Relaxed structures: NaAlSi

Biaxial strain was applied to NaAlSi in the (001) plane. Positive strain is tensile. The atoms and the rest of the lattice relaxed, so that the only stress is the imposed one.

NaAlSi (P4/nmm), relaxed in PBEsol+D3(BJ) (GPAW):
{"group": "P4/nmm", "origin": 2, "cell": {"a": 4.052, "c": 7.152}, "sites": [["Al", "2a", 0.25, 0.75, 0], ["Na", "2c", 0.25, 0.25, 0.3641], ["Si", "2c", 0.25, 0.25, 0.7853]]}

NaAlSi (P4/nmm), -2% biaxial strain in the (001) plane, relaxed in PBEsol (VASP):
{"group": "P4/nmm", "origin": 2, "cell": {"a": 4.022, "c": 7.379}, "sites": [["Al", "2a", 0.25, 0.75, 0], ["Na", "2c", 0.25, 0.25, 0.3641], ["Si", "2c", 0.25, 0.25, 0.7892]]}

NaAlSi (P4/nmm), -2% biaxial strain in the (001) plane, relaxed in PBEsol+D3(BJ) (GPAW):
{"group": "P4/nmm", "origin": 2, "cell": {"a": 3.971, "c": 7.235}, "sites": [["Al", "2a", 0.25, 0.75, 0], ["Na", "2c", 0.25, 0.25, 0.3658], ["Si", "2c", 0.25, 0.25, 0.7842]]}

NaAlSi (P4/nmm), -1% biaxial strain in the (001) plane, relaxed in PBEsol (VASP):
{"group": "P4/nmm", "origin": 2, "cell": {"a": 4.063, "c": 7.336}, "sites": [["Al", "2a", 0.25, 0.75, 0], ["Na", "2c", 0.25, 0.25, 0.3636], ["Si", "2c", 0.25, 0.25, 0.7895]]}

NaAlSi (P4/nmm), -1% biaxial strain in the (001) plane, relaxed in PBEsol+D3(BJ) (GPAW):
{"group": "P4/nmm", "origin": 2, "cell": {"a": 4.011, "c": 7.194}, "sites": [["Al", "2a", 0.25, 0.75, 0], ["Na", "2c", 0.25, 0.25, 0.365], ["Si", "2c", 0.25, 0.25, 0.7847]]}

NaAlSi (P4/nmm), +1% biaxial strain in the (001) plane, relaxed in PBEsol (VASP):
{"group": "P4/nmm", "origin": 2, "cell": {"a": 4.145, "c": 7.252}, "sites": [["Al", "2a", 0.25, 0.75, 0], ["Na", "2c", 0.25, 0.25, 0.363], ["Si", "2c", 0.25, 0.25, 0.7908]]}

NaAlSi (P4/nmm), +1% biaxial strain in the (001) plane, relaxed in PBEsol+D3(BJ) (GPAW):
{"group": "P4/nmm", "origin": 2, "cell": {"a": 4.092, "c": 7.112}, "sites": [["Al", "2a", 0.25, 0.75, 0], ["Na", "2c", 0.25, 0.25, 0.3637], ["Si", "2c", 0.25, 0.25, 0.786]]}

NaAlSi (P4/nmm), +2% biaxial strain in the (001) plane, relaxed in PBEsol (VASP):
{"group": "P4/nmm", "origin": 2, "cell": {"a": 4.186, "c": 7.208}, "sites": [["Al", "2a", 0.25, 0.75, 0], ["Na", "2c", 0.25, 0.25, 0.3627], ["Si", "2c", 0.25, 0.25, 0.7916]]}

NaAlSi (P4/nmm), +2% biaxial strain in the (001) plane, relaxed in PBEsol+D3(BJ) (GPAW):
{"group": "P4/nmm", "origin": 2, "cell": {"a": 4.133, "c": 7.071}, "sites": [["Al", "2a", 0.25, 0.75, 0], ["Na", "2c", 0.25, 0.25, 0.363], ["Si", "2c", 0.25, 0.25, 0.7868]]}

NaAlSi (P4/nmm), +2% biaxial strain in the (001) plane, relaxed in r2SCAN (GPAW):
{"group": "P4/nmm", "origin": 2, "cell": {"a": 4.195, "c": 7.244}, "sites": [["Al", "2a", 0.25, 0.75, 0], ["Na", "2c", 0.25, 0.25, 0.3622], ["Si", "2c", 0.25, 0.25, 0.7934]]}

NaAlSi (P4/nmm), +2% biaxial strain in the (001) plane, relaxed in vdW-DF-cx (SIESTA):
{"group": "P4/nmm", "origin": 2, "cell": {"a": 4.22, "c": 7.259}, "sites": [["Al", "2a", 0.25, 0.75, 0], ["Na", "2c", 0.25, 0.25, 0.3611], ["Si", "2c", 0.25, 0.25, 0.79]]}

NaAlSi (P4/nmm), +2% biaxial strain in the (001) plane, other dimensions held, relaxed in PBEsol (VASP):
{"group": "P4/nmm", "origin": 2, "cell": {"a": 4.186, "c": 7.296}, "sites": [["Al", "2a", 0.25, 0.75, 0], ["Na", "2c", 0.25, 0.25, 0.3624], ["Si", "2c", 0.25, 0.25, 0.7931]]}

NaAlSi (P4/nmm), +2% biaxial strain in the (001) plane, other dimensions held, relaxed in PBEsol+D3(BJ) (GPAW):
{"group": "P4/nmm", "origin": 2, "cell": {"a": 4.133, "c": 7.153}, "sites": [["Al", "2a", 0.25, 0.75, 0], ["Na", "2c", 0.25, 0.25, 0.3632], ["Si", "2c", 0.25, 0.25, 0.7882]]}
